Relaxed structures from a DFT study of N on O's site in MgAl2O4 (Fd-3m)

They can include metastable forms and reference structures, such as a clean host or a free molecule. Learned potentials proposed many of the starting structures, and made any amorphous part.

A periodic cell (Al24Mg12NO47, charge +4, net moment 1 μB), relaxed in HSE06:
84
Lattice="-8.0847 -4.0424 4.0424 -4.0424 4.0424 8.0847 -4.0424 8.0847 -4.0424" pbc="T T T"
Al -4.057 6.008 -2.046
Al -6.091 8.032 -2.04
O -5.968 6.124 -1.916
O -9.966 3.935 -0.093
O -4.128 6.116 -0.131
O -5.901 7.971 -0.127
Al -2.046 2.011 -0.023
Al -6.025 6.031 -0.032
O -3.951 1.913 0.132
Al -8.079 4.07 0.058
O -6.179 4.147 0.151
O -7.964 5.968 0.18
Mg -11.296 4.889 0.844
Mg -7.04 1.005 1.038
Mg -7.018 9.077 1.011
O -3.955 0.081 1.913
O -2.156 1.839 1.886
O -10.233 1.89 1.92
O -6.022 5.948 1.909
Al -4.054 1.982 2.039
Al -6 4.011 2.034
O -7.968 4.202 1.965
Al -7.791 6.054 2.026
O -8.19 -0.097 2.105
O -12.246 3.848 2.108
O -8.191 7.893 2.093
O -5.96 2.115 2.173
O -4.104 3.888 2.172
N -11.378 6.426 2.381
Mg -9.086 3.001 3.041
Mg -4.965 7.135 3.02
Mg -5.046 -1.018 3.067
O -11.85 6.106 3.597
O -8.197 6.155 3.843
O -8.2 -1.911 3.876
Al -8.071 -0.047 3.925
O -5.961 3.916 3.947
O -9.949 7.921 3.861
O -9.955 -0.129 3.979
Al -6.056 2.034 4.033
O -4.149 2.11 3.98
Al -12.101 3.906 3.972
Al -8.021 8.1 4.043
Al -4.066 4.052 4.081
O -10.215 4.244 4.113
O -6.162 8.195 4.122
O -7.978 9.98 4.113
O -6.179 0.089 4.248
O -8.001 1.821 4.255
Al -9.94 6.082 4.259
Mg -7.022 5.096 5.033
Mg -11.139 9.088 5.018
Mg -11.118 0.983 5.058
O -12.032 4.282 5.835
O -7.979 8.153 5.918
O -6.249 1.962 5.989
Al -8.117 2.28 6.05
O -3.929 4.166 5.979
O -10.286 6.021 5.99
O -7.801 -0.435 6.1
Al -5.898 0.231 6.071
O -9.995 2.159 6.145
Al -10.144 4.067 6.075
O -8.242 4.069 6.141
O -13.993 6.188 6.165
O -5.959 6.201 6.167
O -12.22 7.962 6.187
Al -12.142 6.102 6.296
Mg -9.478 -0.969 7.073
Mg -5.059 3.067 7.078
Mg -9.078 7.105 7.127
O -8.202 2.139 7.903
O -10.023 3.949 7.942
Al -10.119 2.056 8.108
Al -8.106 4.08 8.106
Al -14.156 6.068 8.119
O -12.244 6.187 8.081
O -12.019 1.924 8.192
O -6.195 4.147 8.182
O -10.245 0.174 8.258
O -10.207 1.94 10.009
Al -10.099 0.036 10.131
Al -12.132 2.024 10.076
Al -14.141 4.037 10.102

A periodic cell (Al24Mg12NO47, charge +4, net moment 1 μB), relaxed in DD-RSH-CAM:
84
Lattice="-8.0847 -4.0424 4.0424 -4.0424 4.0424 8.0847 -4.0424 8.0847 -4.0424" pbc="T T T"
Al -4.056 6.007 -2.046
Al -6.091 8.039 -2.036
O -5.963 6.132 -1.91
O -9.974 3.928 -0.1
O -4.131 6.114 -0.131
O -5.893 7.963 -0.129
Al -2.049 2.014 -0.024
Al -6.025 6.028 -0.032
O -3.948 1.914 0.133
Al -8.084 4.071 0.061
O -6.183 4.15 0.151
O -7.958 5.964 0.183
Mg -11.328 4.864 0.82
Mg -7.044 1.006 1.041
Mg -7.017 9.078 1.003
O -3.949 0.092 1.914
O -2.159 1.848 1.888
O -10.237 1.887 1.915
O -6.033 5.946 1.907
Al -4.051 1.989 2.036
Al -6.002 4.012 2.031
O -7.965 4.209 1.96
Al -7.788 6.054 2.024
O -8.193 -0.103 2.11
O -12.249 3.842 2.116
O -8.196 7.894 2.093
O -5.956 2.121 2.173
O -4.115 3.889 2.168
N -11.378 6.415 2.362
Mg -9.09 3.008 3.039
Mg -4.975 7.127 3.026
Mg -5.043 -1.017 3.065
O -11.823 6.118 3.579
O -8.203 6.155 3.842
O -8.208 -1.909 3.867
Al -8.073 -0.046 3.92
O -5.952 3.917 3.941
O -9.942 7.918 3.854
O -9.956 -0.132 3.956
Al -6.054 2.04 4.027
O -4.151 2.121 3.972
Al -12.1 3.89 3.981
Al -8.026 8.103 4.045
Al -4.061 4.057 4.076
O -10.22 4.246 4.132
O -6.174 8.196 4.124
O -7.977 9.979 4.117
O -6.179 0.104 4.248
O -7.999 1.819 4.262
Al -9.938 6.084 4.273
Mg -7.02 5.091 5.037
Mg -11.14 9.092 5.027
Mg -11.109 0.982 5.058
O -12.027 4.281 5.843
O -7.981 8.158 5.915
O -6.251 1.961 5.985
O -3.928 4.167 5.972
O -10.291 6.017 5.99
O -7.785 -0.447 6.095
Al -5.896 0.242 6.07
Al -8.118 2.288 6.054
Al -10.143 4.067 6.085
Al -6.059 8.078 6.058
O -9.989 2.169 6.152
O -8.243 4.063 6.151
O -13.988 6.184 6.171
O -5.954 6.202 6.167
O -12.227 7.953 6.193
Al -12.144 6.101 6.311
Mg -9.452 -0.992 7.093
Mg -5.06 3.071 7.078
Mg -9.08 7.107 7.13
O -8.205 2.149 7.902
O -10.017 3.946 7.947
Al -10.119 2.051 8.11
Al -8.102 4.087 8.114
Al -14.16 6.064 8.119
O -12.251 6.19 8.081
O -12.014 1.924 8.194
O -6.193 4.155 8.188
O -10.247 0.169 8.251
O -10.207 1.933 10.004
Al -10.101 0.032 10.125
Al -12.129 2.02 10.072

A periodic cell (Al24Mg12NO47, charge +4, atomic moments summing to 0.8 μB), relaxed in r2SCAN:
84
Lattice="-8.0847 -4.0424 4.0424 -4.0424 4.0424 8.0847 -4.0424 8.0847 -4.0424" pbc="T T T"
Al -4.058 6.009 -2.044
Al -6.09 8.031 -2.042
O -5.969 6.124 -1.918
O -9.961 3.935 -0.095
O -4.128 6.115 -0.13
O -5.907 7.973 -0.127
Al -2.046 2.01 -0.023
Al -6.026 6.032 -0.03
O -3.952 1.913 0.132
Al -8.077 4.066 0.056
O -6.179 4.146 0.15
O -7.969 5.967 0.18
Mg -11.287 4.893 0.848
Mg -7.04 1.003 1.037
Mg -7.02 9.075 1.013
O -3.955 0.08 1.912
O -2.153 1.837 1.884
O -10.233 1.89 1.922
O -6.015 5.947 1.908
Al -4.055 1.983 2.04
Al -5.999 4.012 2.035
O -7.97 4.199 1.968
Al -7.789 6.056 2.029
O -8.19 -0.097 2.103
O -12.244 3.853 2.107
O -8.191 7.893 2.096
O -5.962 2.114 2.17
O -4.1 3.89 2.172
N -11.371 6.421 2.379
Mg -9.085 2.998 3.043
Mg -4.964 7.136 3.018
Mg -5.045 -1.017 3.066
O -11.858 6.097 3.618
O -8.197 6.158 3.843
O -8.199 -1.91 3.881
Al -8.071 -0.045 3.928
O -5.965 3.919 3.949
O -9.952 7.921 3.861
O -9.957 -0.127 3.982
Al -6.056 2.034 4.032
O -4.147 2.108 3.982
Al -12.103 3.909 3.973
Al -8.019 8.099 4.043
Al -4.067 4.052 4.081
O -10.214 4.24 4.109
O -6.157 8.195 4.123
O -7.979 9.981 4.113
O -6.179 0.086 4.245
O -8 1.82 4.253
Al -9.943 6.081 4.259
Mg -7.024 5.099 5.033
Mg -11.139 9.089 5.015
Mg -11.12 0.983 5.058
O -12.033 4.279 5.832
O -7.98 8.152 5.92
O -6.25 1.965 5.986
Al -8.115 2.279 6.048
O -3.93 4.166 5.979
O -10.286 6.019 5.994
O -7.808 -0.416 6.094
Al -5.901 0.23 6.071
O -9.996 2.156 6.144
Al -10.143 4.067 6.074
O -8.241 4.073 6.139
O -13.996 6.188 6.162
O -5.959 6.201 6.168
O -12.219 7.962 6.183
Al -12.141 6.099 6.293
Mg -9.472 -0.97 7.074
Mg -5.057 3.066 7.077
Mg -9.08 7.104 7.126
O -8.201 2.136 7.904
O -10.024 3.948 7.943
Al -10.119 2.056 8.108
Al -8.107 4.078 8.103
Al -14.154 6.068 8.118
O -12.243 6.186 8.083
O -12.02 1.924 8.191
O -6.196 4.144 8.18
O -10.245 0.177 8.259
O -10.208 1.943 10.012
Al -10.1 0.038 10.13
Al -12.133 2.026 10.077
Al -14.14 4.037 10.105

A periodic cell (Al24Mg12NO47, charge +4, atomic moments summing to 0.8 μB), relaxed in r2SCAN:
84
Lattice="-8.0847 -4.0424 4.0424 -4.0424 4.0424 8.0847 -4.0424 8.0847 -4.0424" pbc="T T T"
Al -4.087 6.037 -2.025
O -6.004 6.14 -1.887
O -10.001 3.911 -0.172
Al -8.136 4.067 -0.123
O -4.171 6.163 -0.109
O -5.993 7.956 -0.072
Al -2.027 2.045 0.013
Al -6.071 6.058 -0.022
O -3.944 1.928 0.156
O -6.284 4.137 0.225
O -8.019 5.941 0.198
Mg -11.277 4.874 0.87
Mg -7.007 0.982 0.999
Mg -7.114 9.128 0.987
O -3.945 0.131 1.945
O -10.299 1.865 1.854
O -2.103 1.901 1.937
O -6.128 5.922 1.941
Al -2.062 -0.005 2.025
Al -3.976 2.024 2.049
Al -5.827 4.073 2.038
Al -7.874 6.211 2.038
O -12.315 3.897 2.128
O -4.055 3.935 2.129
O -8.504 4.348 2.094
O -8.293 7.963 2.095
O -8.212 -0.002 2.154
O -6.087 2.23 2.157
N -9.802 4.722 2.487
Mg -8.712 2.454 2.645
Mg -4.976 7.096 3.033
Mg -5.062 -0.992 3.06
O -10.077 4.15 3.672
O -10.042 7.972 3.849
O -8.175 -1.887 3.929
O -9.989 -0.105 3.931
O -4.183 2.165 3.923
O -5.945 4.006 3.896
O -8.279 6.216 3.876
Al -12.222 4.024 3.998
Al -8.094 8.131 4.048
Al -8.072 -0.016 4.088
Al -6.065 2.094 4.051
Al -4.007 4.073 4.068
O -11.906 5.913 4.109
O -6.211 8.163 4.098
O -8.021 9.998 4.117
O -6.155 0.122 4.209
O -7.949 1.902 4.227
Al -10.096 6.225 4.269
Mg -11.056 1.051 5.037
Mg -7.087 5.083 5.044
Mg -11.144 9.127 5.023
O -11.908 4.129 5.868
O -8.043 8.165 5.93
O -7.924 0.104 5.988
O -6.182 2.054 5.952
O -3.913 4.167 5.955
O -10.198 5.914 6.019
Al -6.08 0.281 6.059
Al -8.111 2.092 6.068
Al -12.148 6.037 6.073
O -12.204 7.937 6.135
Al -6.108 8.045 6.055
O -9.989 2.179 6.178
O -8.231 3.995 6.173
O -14.01 6.129 6.152
O -5.943 6.184 6.169
Al -10.081 4.032 6.268
Mg -9.07 -1.013 7.083
Mg -5.061 3.112 7.077
Mg -9.104 7.107 7.164
O -8.179 2.163 7.959
Al -14.191 6.031 8.046
O -12.253 6.19 8.049
Al -10.07 2.002 8.124
O -9.964 3.915 8.051
Al -8.057 4.063 8.118
O -10.187 0.106 8.201
O -11.975 1.938 8.207
O -6.178 4.18 8.214
O -10.191 1.911 10.018
Al -10.114 -0.005 10.072
Al -12.114 2.048 10.103

A periodic cell (Al24Mg12NO47, atomic moments summing to 0.7 μB), relaxed in r2SCAN:
84
Lattice="-8.0847 -4.0424 4.0424 -4.0424 4.0424 8.0847 -4.0424 8.0847 -4.0424" pbc="T T T"
Al -4.034 6.069 -2.027
Al -6.057 8.088 -2.018
O -5.938 6.183 -1.916
O -9.984 3.917 -0.125
O -4.14 6.18 -0.114
O -5.946 7.976 -0.107
Al -2.028 2.027 -0.001
Al -8.067 4.03 -0.012
Al -6.049 6.06 -0.007
O -3.931 1.909 0.118
O -6.15 4.146 0.102
O -7.946 5.933 0.095
Mg -11.134 5.039 0.929
Mg -7.072 1.017 1.016
Mg -7.089 9.07 1.014
O -3.929 0.103 1.924
O -10.214 1.915 1.899
O -2.127 1.91 1.914
O -7.94 4.117 1.903
O -6.155 5.942 1.909
Al -4.035 2.013 2.031
Al -6.04 4.028 2.012
Al -8.05 6 2.029
O -8.205 -0.102 2.123
O -5.939 2.128 2.13
O -12.219 3.947 2.124
O -4.139 3.928 2.136
N -9.995 6.175 2.144
O -8.251 7.92 2.114
Mg -9.106 3.045 3.022
Mg -5.048 7.072 3.033
Mg -5.058 -1.011 3.062
O -8.212 -1.894 3.92
O -10.006 -0.103 3.925
O -4.152 2.127 3.943
O -5.946 3.93 3.932
Al -8.1 0.02 4.034
Al -6.071 2.026 4.039
Al -12.116 4.05 4.042
Al -4.038 4.04 4.048
O -8.164 6.18 3.961
O -9.991 8.007 3.962
Al -8.093 8.08 4.048
O -6.199 0.133 4.142
O -7.988 1.933 4.148
Al -10.087 6.083 4.075
O -6.18 8.194 4.138
O -7.97 9.994 4.139
O -10.211 4.155 4.163
O -12.016 5.956 4.159
Mg -11.113 1.016 5.057
Mg -7.063 5.041 5.063
Mg -11.124 9.113 5.07
O -8.018 0.143 5.952
O -6.19 1.926 5.955
O -12.017 4.153 5.957
O -3.934 4.154 5.961
O -10.215 5.955 5.968
O -7.97 8.202 5.953
Al -6.133 0.033 6.074
Al -8.105 2.04 6.06
Al -10.11 4.048 6.073
Al -12.13 6.06 6.061
Al -14.147 8.079 6.058
Al -6.067 8.087 6.056
O -10.007 2.143 6.182
O -8.199 3.939 6.183
O -14.046 6.161 6.163
O -5.957 6.177 6.172
O -12.236 7.967 6.167
Mg -9.095 -1.012 7.079
Mg -5.06 3.031 7.075
Mg -9.079 7.071 7.07
O -8.2 2.137 7.98
O -9.998 3.936 7.985
O -12.233 6.165 7.966
Al -10.107 2.025 8.094
Al -8.087 4.043 8.096
Al -14.145 6.056 8.073
O -10.215 0.111 8.199
O -12.017 1.912 8.199
O -6.171 4.155 8.198
O -10.216 1.912 10.008
Al -12.131 2.028 10.102
